Relaxed structures from a DFT study of V on Ga's site in ZnInGaO4 (R3m); ordered model

They can include metastable forms, forms that only their symmetry keeps from distorting, and reference structures, such as a clean host or a free molecule. Many lattices were held, and may come from another functional.

A supercell with the defect (8 Ga, 9 In, 36 O, 1 V and 9 Zn atoms, charge +2), relaxed in r2SCAN:
63
Lattice="-4.9757 -8.6182 0 -9.9514 0 0 3.3171 -3.8303 -8.603" pbc="T T T"
Zn -6.621 -9.567 -8.595
Zn -0.001 -9.565 -8.596
Zn -6.64 -3.832 -8.587
Zn -3.31 -3.835 -8.595
O -8.292 -10.531 -8.055
O -4.941 -10.517 -8
O -1.693 -10.509 -8.012
O -3.312 -7.657 -7.973
O -6.604 -7.637 -8
O -0.033 -7.635 -8.015
O -4.973 -4.829 -8.012
O -1.654 -4.828 -8.015
O 1.655 -4.789 -8.042
Ga -11.574 -10.543 -6.072
Ga -8.292 -10.534 -6.075
Ga -5.018 -10.549 -6.056
O -9.94 -9.581 -6.092
O -6.648 -9.585 -6.09
O -3.323 -9.439 -6.066
Ga -9.927 -7.684 -6.065
Ga -6.668 -7.69 -6.056
O -4.86 -6.777 -6.067
O -1.777 -6.772 -6.071
O -8.297 -6.71 -6.082
Ga -8.298 -4.791 -6.08
Ga -4.966 -4.753 -6.071
Ga -1.666 -4.756 -6.065
O -6.632 -3.83 -6.09
O -3.315 -3.819 -6.091
O -0.008 -3.832 -6.082
V -3.319 -7.662 -6.048
O -3.313 -7.659 -4.163
O -9.993 -7.638 -4.135
O -6.601 -7.647 -4.13
O -8.299 -4.792 -4.133
O -4.971 -4.834 -4.149
O -1.66 -4.836 -4.135
O -6.672 -1.888 -4.149
O -3.315 -1.914 -4.117
O 0.029 -1.894 -4.131
In -9.952 -9.57 -3.065
In -8.297 -6.698 -3.061
In -9.949 -3.836 -3.06
In -6.639 -3.833 -3.1
In -3.312 -3.834 -3.065
In -13.268 -9.589 -2.992
In -6.634 -9.576 -3.033
In -11.592 -6.693 -2.963
In -4.987 -6.696 -2.992
O -11.612 -8.625 -1.974
O -8.299 -8.602 -1.989
O -4.961 -8.61 -1.968
O -9.929 -5.733 -1.962
O -6.642 -5.724 -1.994
O -3.324 -5.744 -1.974
O -8.278 -2.89 -1.994
O -4.994 -2.883 -2.024
O -1.647 -2.886 -1.99
Zn -6.643 -5.756 -0.059
Zn -8.307 -2.873 -0.058
Zn -4.959 -2.863 -0.081
Zn -8.289 -8.614 -0.01
Zn -1.654 -2.87 -0.011

A supercell with the defect (24 Ga, 25 In, 100 O, 1 V and 25 Zn atoms, charge +2), relaxed in r2SCAN:
175
Lattice="-8.2929 -4.7879 8.603 0 9.5758 8.603 -8.2929 4.7879 -8.603" pbc="T T T"
Ga -9.949 3.832 -6.084
Ga -6.636 3.832 -6.083
O -8.292 4.788 -6.076
Ga -8.293 6.701 -6.083
O -9.957 3.827 -4.124
O -6.628 3.827 -4.124
O -8.293 6.71 -4.124
In -9.956 1.915 -3.059
In -6.629 1.915 -3.059
In -11.612 4.784 -3.059
In -8.293 4.788 -3.095
In -4.973 4.784 -3.059
In -9.949 7.665 -3.059
In -6.636 7.665 -3.059
In -13.271 1.914 -3.041
In -3.314 1.914 -3.041
In -8.293 10.537 -3.041
O -11.601 2.878 -1.971
O -8.293 2.883 -1.996
O -4.984 2.878 -1.971
O -9.942 5.74 -1.996
O -6.643 5.74 -1.995
O -8.293 8.608 -1.971
Zn -8.293 2.858 -0.064
Zn -9.965 5.753 -0.064
Zn -6.621 5.753 -0.064
Zn -11.61 2.873 -0.008
Zn -4.975 2.873 -0.008
Zn -8.293 8.619 -0.008
O -13.26 1.92 0.556
O -9.916 1.942 0.599
O -6.669 1.942 0.599
O -3.325 1.92 0.556
O -11.569 4.805 0.599
O -8.293 4.788 0.633
O -5.016 4.805 0.599
O -9.945 7.617 0.599
O -6.64 7.617 0.599
O -8.293 10.524 0.556
Ga -11.617 -0.962 2.527
Ga -8.293 -0.961 2.53
Ga -4.968 -0.962 2.527
O -13.272 -0.003 2.516
O -9.955 -0.001 2.516
O -6.63 -0.001 2.516
O -3.313 -0.002 2.516
Ga -13.292 1.902 2.526
Ga -10 1.893 2.542
Ga -6.585 1.893 2.542
Ga -3.293 1.902 2.525
O -14.931 2.871 2.516
O -11.63 2.861 2.523
O -4.955 2.861 2.523
O -1.654 2.871 2.516
O -8.293 3.009 2.539
Ga -14.934 4.784 2.527
Ga -11.654 4.757 2.542
Ga -4.931 4.757 2.542
Ga -1.651 4.784 2.527
O -13.271 5.743 2.516
O -9.834 5.677 2.539
O -6.752 5.677 2.539
O -3.314 5.743 2.516
Ga -13.271 7.663 2.53
Ga -9.946 7.714 2.542
Ga -6.639 7.714 2.542
Ga -3.314 7.663 2.53
O -11.609 8.622 2.516
O -8.293 8.642 2.523
O -4.977 8.622 2.516
Ga -11.61 10.542 2.527
Ga -4.975 10.542 2.527
Ga -8.292 10.56 2.525
O -9.952 11.496 2.516
O -6.633 11.496 2.516
V -8.293 4.788 2.564
O -8.293 4.788 4.44
O -11.608 -0.958 4.482
O -8.293 -0.955 4.479
O -4.977 -0.958 4.482
O -13.265 1.917 4.485
O -9.916 1.938 4.468
O -6.67 1.938 4.468
O -3.32 1.917 4.485
O -14.927 4.79 4.483
O -11.573 4.807 4.468
O -5.013 4.808 4.468
O -1.658 4.79 4.483
O -9.949 7.618 4.468
O -6.636 7.618 4.468
O -13.266 7.659 4.479
O -3.319 7.659 4.479
O -11.611 10.533 4.482
O -8.293 10.53 4.485
O -4.974 10.532 4.482
In -8.293 -2.878 5.552
In -9.95 -0.012 5.557
In -6.635 -0.012 5.557
In -8.293 2.849 5.628
In -11.613 2.871 5.554
In -4.973 2.871 5.554
In -13.279 5.753 5.558
In -9.972 5.758 5.628
In -6.613 5.758 5.628
In -3.307 5.753 5.558
In -14.931 8.621 5.552
In -11.621 8.624 5.557
In -8.293 8.622 5.554
In -4.964 8.624 5.558
In -1.654 8.621 5.552
O -9.95 -1.919 6.617
O -6.635 -1.918 6.617
O -8.293 0.941 6.629
O -11.605 0.961 6.616
O -4.98 0.961 6.616
O -13.263 3.833 6.616
O -9.946 3.833 6.618
O -6.639 3.833 6.618
O -3.322 3.833 6.616
O -14.93 6.706 6.617
O -11.625 6.712 6.629
O -8.293 6.697 6.618
O -4.961 6.712 6.629
O -1.656 6.706 6.617
O -13.272 9.577 6.617
O -9.951 9.57 6.616
O -6.635 9.57 6.616
O -3.313 9.577 6.617
Zn -9.949 -1.921 8.587
Zn -6.636 -1.921 8.587
Zn -8.293 0.943 8.61
Zn -11.608 0.957 8.592
Zn -4.977 0.957 8.592
Zn -13.268 3.832 8.592
Zn -9.956 3.828 8.616
Zn -6.629 3.828 8.616
Zn -3.317 3.832 8.592
Zn -14.931 6.708 8.587
Zn -11.623 6.711 8.61
Zn -8.293 6.709 8.616
Zn -4.962 6.711 8.61
Zn -1.654 6.708 8.587
Zn -13.275 9.577 8.587
Zn -9.953 9.575 8.592
Zn -6.632 9.575 8.592
Zn -3.31 9.577 8.587
O -8.293 2.867 9.147
O -9.957 5.749 9.147
O -6.628 5.749 9.147
O -8.293 -2.876 9.157
O -9.964 -0.006 9.159
O -6.622 -0.006 9.159
O -11.622 2.866 9.159
O -4.963 2.866 9.159
O -13.28 5.738 9.159
O -3.305 5.738 9.159
O -14.93 8.62 9.157
O -11.609 8.632 9.159
O -8.293 8.632 9.159
O -4.976 8.632 9.159
O -1.655 8.62 9.157
O -8.293 0.955 11.102
Ga -8.293 2.872 11.128
O -9.952 3.83 11.098
O -6.633 3.83 11.098
Ga -9.952 5.746 11.128
Ga -6.633 5.746 11.128
O -11.612 6.705 11.102
O -8.293 6.704 11.098
O -4.973 6.705 11.102
O -8.293 2.87 13.077
O -9.953 5.747 13.077
O -6.632 5.747 13.077
O -8.293 4.788 15.215
Zn -8.293 4.788 17.184

A supercell with the defect (8 Ga, 9 In, 36 O, 1 V and 9 Zn atoms, charge +2), relaxed in HSE06:
63
Lattice="-4.9688 -8.6062 0 -9.9376 0 0 3.3125 -3.825 -8.6122" pbc="T T T"
Zn -6.63 -3.827 -8.604
O -8.28 -10.517 -8.058
O -4.935 -10.503 -7.997
O -1.688 -10.496 -8.007
O -6.595 -7.627 -7.997
O -3.307 -7.646 -7.975
O -0.031 -7.627 -8.011
O -4.966 -4.819 -8.007
O -1.653 -4.819 -8.011
O 1.653 -4.782 -8.042
Ga -11.549 -10.531 -6.073
Ga -8.28 -10.518 -6.079
Ga -5.018 -10.536 -6.062
O -9.921 -9.57 -6.088
O -6.642 -9.573 -6.087
O -3.316 -9.405 -6.068
Ga -9.906 -7.68 -6.069
Ga -6.664 -7.685 -6.062
O -4.835 -6.777 -6.069
O -1.79 -6.772 -6.072
O -8.285 -6.7 -6.08
Ga -8.286 -4.784 -6.082
Ga -4.957 -4.737 -6.073
Ga -1.666 -4.74 -6.069
O -6.623 -3.824 -6.087
O -3.31 -3.808 -6.088
O -0.007 -3.826 -6.08
V -3.312 -7.651 -6.045
O -3.308 -7.648 -4.173
O -4.964 -4.826 -4.155
O -6.662 -1.886 -4.155
O -9.978 -7.628 -4.142
O -6.59 -7.635 -4.139
O -8.286 -4.784 -4.134
O -1.657 -4.828 -4.142
O -3.309 -1.911 -4.116
O 0.031 -1.89 -4.139
In -9.937 -9.557 -3.074
In -8.283 -6.688 -3.071
In -9.934 -3.83 -3.071
In -6.629 -3.828 -3.104
In -3.307 -3.828 -3.074
In -13.249 -9.577 -3.003
In -6.624 -9.562 -3.044
In -11.574 -6.682 -2.977
In -4.981 -6.686 -3.003
O -11.596 -8.611 -1.993
O -8.285 -8.588 -2.005
O -4.953 -8.597 -1.986
O -9.916 -5.725 -1.979
O -6.63 -5.719 -2.006
O -3.317 -5.737 -1.993
O -8.267 -2.883 -2.005
O -4.985 -2.878 -2.036
O -1.642 -2.881 -2.005
Zn -6.632 -5.745 -0.059
Zn -8.292 -2.869 -0.059
Zn -4.956 -2.861 -0.082
Zn -8.277 -8.603 -0.016
Zn -9.925 -5.729 -0.001
Zn -3.314 -5.728 -0.002
Zn -1.652 -2.866 -0.017
Zn -6.619 -0.004 -0.001

A supercell with the defect (8 Ga, 9 In, 36 O, 1 V and 9 Zn atoms, charge +2), relaxed in PBEsol:
63
Lattice="-4.9748 -8.6167 0 -9.9497 0 0 3.3166 -3.8296 -8.5971" pbc="T T T"
Zn -6.618 -9.564 -8.59
Zn -0.002 -9.563 -8.589
Zn -6.639 -3.831 -8.581
Zn -3.309 -3.835 -8.589
O -8.289 -10.529 -8.054
O -4.937 -10.514 -7.998
O -1.694 -10.507 -8.008
O -3.311 -7.655 -7.974
O -6.601 -7.634 -7.999
O -0.033 -7.633 -8.012
O -4.972 -4.828 -8.009
O -1.653 -4.828 -8.013
O 1.654 -4.789 -8.04
Ga -11.57 -10.541 -6.068
Ga -8.289 -10.531 -6.073
Ga -5.016 -10.546 -6.055
O -9.936 -9.58 -6.09
O -6.646 -9.583 -6.09
O -3.321 -9.435 -6.062
Ga -9.924 -7.684 -6.063
Ga -6.666 -7.689 -6.055
O -4.856 -6.777 -6.063
O -1.778 -6.772 -6.066
O -8.295 -6.71 -6.08
Ga -8.296 -4.79 -6.077
Ga -4.964 -4.751 -6.067
Ga -1.666 -4.754 -6.063
O -6.63 -3.829 -6.088
O -3.313 -3.816 -6.09
O -0.008 -3.83 -6.081
V -3.317 -7.661 -6.035
O -3.312 -7.657 -4.153
O -9.992 -7.636 -4.131
O -6.598 -7.645 -4.127
O -8.298 -4.791 -4.13
O -4.969 -4.834 -4.146
O -1.659 -4.836 -4.132
O -6.671 -1.886 -4.146
O -3.312 -1.912 -4.113
O 0.03 -1.892 -4.128
In -9.949 -9.568 -3.063
In -8.294 -6.697 -3.059
In -9.947 -3.835 -3.059
In -6.637 -3.832 -3.099
In -3.311 -3.832 -3.063
In -13.265 -9.586 -2.988
In -6.632 -9.574 -3.031
In -11.59 -6.692 -2.959
In -4.985 -6.695 -2.988
O -11.608 -8.624 -1.971
O -8.297 -8.6 -1.988
O -4.961 -8.609 -1.965
O -9.927 -5.731 -1.961
O -6.64 -5.723 -1.995
O -3.323 -5.741 -1.972
O -8.276 -2.889 -1.994
O -4.992 -2.882 -2.025
O -1.646 -2.885 -1.988
Zn -6.64 -5.746 -0.059
Zn -8.297 -2.875 -0.058
Zn -4.966 -2.866 -0.081
Zn -8.288 -8.612 -0.011
Zn -1.654 -2.87 -0.012
